Relaxed structures: Pt4GeSi

In Pt4GeSi, every Pt atom was replaced by Ni, Ru or Pd. Each began in the structure of Pt4GeSi, and the atoms and the lattice relaxed within its symmetry.

Ni4GeSi (P-6m2), held on the lattice of Pt4GeSi, relaxed in PBEsol (Quantum ESPRESSO):
{"group": "P-6m2", "cell": {"a": 4.132, "c": 6.04}, "sites": [["Ge", "1e", "2/3", "1/3", 0], ["Ni", "1a", 0, 0, 0], ["Ni", "1f", "2/3", "1/3", 0.5], ["Ni", "2h", "1/3", "2/3", 0.28], ["Si", "1b", 0, 0, 0.5]]}
